Relaxed structures from a DFT study of O on N's site in Si2CN4 (Aea2)

They can include metastable forms and reference structures, such as a clean host or a free molecule. Learned potentials proposed many of the starting structures, and made any amorphous part.

A periodic cell (C12N47OSi24, charge -1), relaxed in HSE06:
84
Lattice="10.9346 0 0 5.4673 -6.963 -7.2743 5.4673 6.963 -7.2743" pbc="T T T"
C 16.397 0.002 -14.28
N 13.796 -1.237 -11.901
C 13.617 -0.051 -11.906
C 19.157 0.037 -11.898
N 13.434 1.135 -11.862
N 19.059 1.235 -11.914
N 19.253 -1.162 -11.831
Si 7.645 -4.276 -9.678
Si 13.12 -4.154 -9.697
Si 10.372 -2.823 -9.689
Si 15.851 -2.821 -9.724
Si 11.406 2.847 -9.663
Si 16.925 2.802 -9.706
Si 14.184 4.124 -9.713
Si 8.62 4.301 -9.618
N 16.165 -1.179 -9.534
C 16.333 0.004 -9.524
N 16.484 1.19 -9.47
N 10.707 -1.173 -9.421
C 10.869 0.018 -9.425
N 11.027 1.209 -9.377
N 17.078 -3.716 -8.964
N 8.879 -3.259 -8.951
N 14.341 -3.183 -8.957
N 7.52 3.065 -8.974
N 15.69 3.759 -8.975
N 11.617 -3.767 -8.944
N 12.952 3.191 -8.947
N 10.209 3.865 -8.949
N 5.657 5.817 -7.399
O 5.832 -5.873 -7.288
Si 6.027 -4.234 -7.343
Si 11.467 -4.139 -7.268
Si 8.705 -2.875 -7.286
Si 14.224 -2.824 -7.276
Si 7.654 2.773 -7.29
Si 13.19 2.869 -7.271
Si 10.391 4.157 -7.268
Si 15.967 4.253 -7.339
N 8.335 -1.236 -7.06
N 11.17 -5.785 -7.018
N 13.988 -1.15 -7.036
C 8.138 -0.053 -7.039
C 13.777 0.035 -7.046
N 7.934 1.127 -6.965
N 13.578 1.222 -7.017
N 10.7 5.791 -6.927
N 14.406 3.897 -6.551
N 7.489 -3.828 -6.514
N 12.961 -3.714 -6.511
N 15.696 -3.352 -6.51
N 10.221 -3.21 -6.524
N 6.159 3.209 -6.522
N 11.657 3.214 -6.531
N 8.899 3.7 -6.523
Si 10.382 -2.844 -4.853
Si 5.966 2.815 -4.86
Si 11.486 2.804 -4.865
Si 8.718 4.09 -4.863
Si 7.631 -4.184 -4.838
Si 13.158 -4.09 -4.83
Si 4.916 -2.84 -4.849
N 5.385 -1.208 -4.755
Si 14.194 4.171 -4.848
C 5.459 -0.01 -4.694
C 10.916 -0.02 -4.66
N 11.096 1.165 -4.673
N 10.719 -1.203 -4.613
N 5.552 1.186 -4.611
N 6.125 -3.802 -4.074
N 11.618 -3.792 -4.108
N 8.869 -3.228 -4.109
N 3.39 -3.069 -4.063
N 7.492 3.139 -4.102
N 13.001 3.139 -4.105
N 10.235 3.741 -4.115
N 4.778 3.812 -4.099
N 8.35 -1.196 -2.22
C 8.186 -0.009 -2.203
N 8.02 1.178 -2.142
N 2.363 1.104 -2.013
N 2.574 -1.209 -1.864
C 2.029 -0.066 -1.563
C 0.791 -0.114 -0.503

A periodic cell (C12N47OSi24, charge +1), relaxed in DD-RSH-CAM:
84
Lattice="10.9346 0 0 5.4673 -6.963 -7.2743 5.4673 6.963 -7.2743" pbc="T T T"
C 10.94 0.021 -14.363
C 16.404 -0.003 -14.328
N 13.841 -1.187 -11.898
N 19.328 -1.171 -11.89
C 13.66 -0.011 -11.922
C 19.143 0.007 -11.915
N 13.457 1.165 -11.921
N 18.976 1.187 -11.912
Si 7.68 -4.158 -9.687
Si 13.139 -4.147 -9.683
Si 10.409 -2.817 -9.679
Si 15.861 -2.807 -9.697
Si 11.462 2.812 -9.676
Si 16.936 2.808 -9.691
Si 8.731 4.138 -9.679
Si 14.19 4.147 -9.688
N 10.745 -1.18 -9.452
N 16.244 -1.185 -9.46
C 10.936 -0.003 -9.473
C 16.406 -0.003 -9.484
N 11.126 1.174 -9.455
N 16.569 1.177 -9.463
N 11.634 -3.77 -8.927
N 17.091 -3.776 -8.928
N 8.899 -3.208 -8.927
N 14.366 -3.192 -8.927
N 7.5 3.19 -8.926
N 12.97 3.202 -8.926
N 10.235 3.762 -8.925
N 15.705 3.767 -8.93
Si 11.463 -4.152 -7.26
Si 6.026 -4.012 -7.269
Si 8.747 -2.811 -7.263
Si 14.181 -2.805 -7.264
Si 7.678 2.812 -7.261
Si 13.136 2.819 -7.259
Si 10.41 4.145 -7.257
Si 15.856 4.083 -7.271
C 8.171 -0.008 -7.053
C 13.698 0.013 -7.051
N 16.192 5.85 -7.121
O 5.681 -5.768 -7.01
N 11.124 -5.789 -7.029
N 8.356 -1.187 -7.032
N 13.891 -1.164 -7.026
N 7.973 1.167 -7.032
N 13.516 1.19 -7.034
N 10.749 5.783 -7.036
N 7.508 -3.775 -6.502
N 12.966 -3.755 -6.505
N 10.235 -3.202 -6.502
N 15.688 -3.23 -6.492
N 6.177 3.243 -6.491
N 11.639 3.197 -6.498
N 8.905 3.751 -6.503
N 14.367 3.786 -6.5
Si 7.675 -4.151 -4.82
Si 13.141 -4.138 -4.838
Si 4.939 -2.816 -4.817
Si 10.411 -2.82 -4.836
Si 5.995 2.819 -4.823
Si 11.462 2.807 -4.835
Si 8.73 4.135 -4.838
Si 14.193 4.151 -4.82
C 5.467 0.001 -4.663
N 5.3 -1.18 -4.649
N 10.75 -1.183 -4.613
C 10.935 -0.006 -4.633
N 5.635 1.18 -4.645
N 11.119 1.172 -4.605
N 6.167 -3.771 -4.074
N 11.637 -3.768 -4.078
N 3.434 -3.193 -4.074
N 8.904 -3.207 -4.076
N 7.502 3.193 -4.076
N 12.968 3.195 -4.073
N 4.767 3.77 -4.075
N 10.234 3.758 -4.079
N 2.908 -1.185 -2.176
N 8.402 -1.176 -2.18
C 2.719 -0.01 -2.195
C 8.213 0.002 -2.207
N 2.507 1.164 -2.154
N 8.043 1.181 -2.177

A periodic cell (C12N47OSi24, net moment 1 μB), relaxed in DD-RSH-CAM:
84
Lattice="10.9346 0 0 5.4673 -6.963 -7.2743 5.4673 6.963 -7.2743" pbc="T T T"
C 16.411 -0.001 -14.326
N 13.878 -1.183 -11.885
C 13.675 -0.009 -11.899
C 19.141 0.006 -11.894
N 13.478 1.166 -11.87
N 18.973 1.186 -11.906
N 19.299 -1.174 -11.834
Si 7.681 -4.161 -9.677
Si 13.14 -4.141 -9.675
Si 10.402 -2.813 -9.67
Si 15.881 -2.827 -9.675
Si 11.479 2.815 -9.671
Si 16.932 2.819 -9.671
Si 8.74 4.137 -9.671
Si 14.208 4.155 -9.678
N 16.26 -1.193 -9.45
C 10.941 0 -9.47
C 16.414 -0.008 -9.473
N 11.133 1.176 -9.454
N 16.57 1.175 -9.456
N 10.749 -1.176 -9.442
N 11.635 -3.758 -8.916
N 17.093 -3.813 -8.917
N 8.895 -3.202 -8.912
N 14.373 -3.195 -8.917
N 7.509 3.19 -8.918
N 12.985 3.204 -8.916
N 10.245 3.755 -8.917
N 15.717 3.792 -8.919
Si 6.002 -4.177 -7.251
Si 10.414 4.143 -7.25
Si 15.886 4.233 -7.255
Si 11.47 -4.146 -7.25
Si 8.728 -2.821 -7.244
Si 14.209 -2.811 -7.249
Si 7.665 2.821 -7.246
Si 13.163 2.834 -7.246
N 11.145 -5.789 -7.027
N 8.381 -1.181 -7.014
N 13.905 -1.161 -7.033
C 8.176 -0.006 -7.04
C 13.707 0.016 -7.046
N 7.965 1.168 -7.023
N 13.513 1.192 -7.018
N 10.742 5.787 -7.036
N 5.266 5.893 -6.952
O 5.677 -5.776 -6.913
N 7.501 -3.789 -6.495
N 12.968 -3.739 -6.491
N 10.234 -3.21 -6.491
N 15.708 -3.241 -6.491
N 11.651 3.207 -6.493
N 6.172 3.261 -6.494
N 8.915 3.743 -6.491
N 14.381 3.806 -6.496
Si 7.677 -4.159 -4.819
Si 13.147 -4.14 -4.827
Si 4.946 -2.817 -4.827
Si 10.409 -2.821 -4.825
Si 5.996 2.837 -4.835
Si 11.477 2.812 -4.828
Si 8.739 4.138 -4.826
Si 14.201 4.163 -4.821
C 5.472 0.009 -4.664
N 5.292 -1.171 -4.646
N 10.754 -1.181 -4.614
C 10.944 -0.005 -4.635
N 5.651 1.188 -4.646
N 11.134 1.172 -4.617
N 6.177 -3.756 -4.064
N 11.642 -3.763 -4.067
N 3.443 -3.197 -4.067
N 8.906 -3.21 -4.068
N 7.502 3.205 -4.067
N 12.978 3.197 -4.067
N 10.242 3.748 -4.066
N 4.766 3.766 -4.062
N 2.921 -1.189 -2.17
N 8.368 -1.173 -2.203
C 2.748 -0.011 -2.198
C 8.199 0.006 -2.211
N 2.578 1.17 -2.181
N 8.027 1.186 -2.178
C 10.971 0.016 -0.195

A periodic cell (C12N47OSi24, charge -1), relaxed in DD-RSH-CAM:
84
Lattice="10.9346 0 0 5.4673 -6.963 -7.2743 5.4673 6.963 -7.2743" pbc="T T T"
C 16.399 0.003 -14.305
N 13.833 -1.213 -11.919
N 19.29 -1.155 -11.861
C 13.625 -0.04 -11.925
C 19.15 0.032 -11.91
N 13.415 1.135 -11.891
N 19.006 1.218 -11.915
Si 7.64 -4.267 -9.659
Si 13.117 -4.155 -9.685
Si 10.371 -2.826 -9.679
Si 15.849 -2.821 -9.708
Si 11.403 2.845 -9.658
Si 16.921 2.798 -9.695
Si 14.181 4.125 -9.699
Si 8.609 4.295 -9.61
N 16.137 -1.174 -9.545
C 10.876 0.013 -9.451
C 16.335 -0.002 -9.541
N 16.519 1.171 -9.502
N 10.691 -1.168 -9.447
N 11.061 1.193 -9.412
N 15.679 3.738 -8.962
N 11.623 -3.75 -8.924
N 17.079 -3.703 -8.943
N 8.885 -3.265 -8.928
N 14.349 -3.207 -8.938
N 7.499 3.09 -8.946
N 12.94 3.21 -8.93
N 10.191 3.834 -8.928
N 5.655 5.822 -7.419
O 5.867 -5.869 -7.308
Si 6.029 -4.234 -7.332
Si 11.469 -4.142 -7.255
Si 8.708 -2.87 -7.27
Si 14.222 -2.827 -7.265
Si 7.657 2.775 -7.274
Si 13.189 2.866 -7.263
Si 10.393 4.156 -7.259
Si 15.976 4.25 -7.339
N 8.367 -1.222 -7.068
N 13.98 -1.149 -7.055
C 8.151 -0.05 -7.052
C 13.761 0.029 -7.064
N 11.181 -5.793 -7.038
N 7.932 1.121 -6.992
N 13.55 1.206 -7.043
N 10.695 5.8 -6.967
N 7.481 -3.809 -6.501
N 12.959 -3.709 -6.495
N 15.695 -3.352 -6.499
N 10.216 -3.228 -6.509
N 6.173 3.227 -6.503
N 11.663 3.225 -6.512
N 8.907 3.696 -6.505
N 14.418 3.875 -6.535
Si 11.482 2.801 -4.852
Si 8.72 4.102 -4.851
Si 7.633 -4.175 -4.831
Si 13.148 -4.095 -4.817
Si 4.914 -2.84 -4.838
Si 10.38 -2.841 -4.845
Si 5.973 2.818 -4.849
Si 14.195 4.164 -4.837
N 5.337 -1.196 -4.747
C 5.459 -0.01 -4.703
C 10.915 -0.02 -4.676
N 11.118 1.154 -4.686
N 10.695 -1.192 -4.638
N 5.599 1.176 -4.64
N 6.135 -3.78 -4.061
N 11.619 -3.769 -4.088
N 8.876 -3.238 -4.089
N 7.488 3.17 -4.081
N 12.986 3.154 -4.084
N 10.228 3.726 -4.094
N 4.767 3.782 -4.08
N 3.397 -3.101 -4.048
N 8.38 -1.186 -2.233
C 8.187 -0.01 -2.223
N 7.994 1.167 -2.178
N 2.337 1.109 -2.015
N 2.58 -1.199 -1.884
C 2.028 -0.066 -1.58
C 0.789 -0.113 -0.514
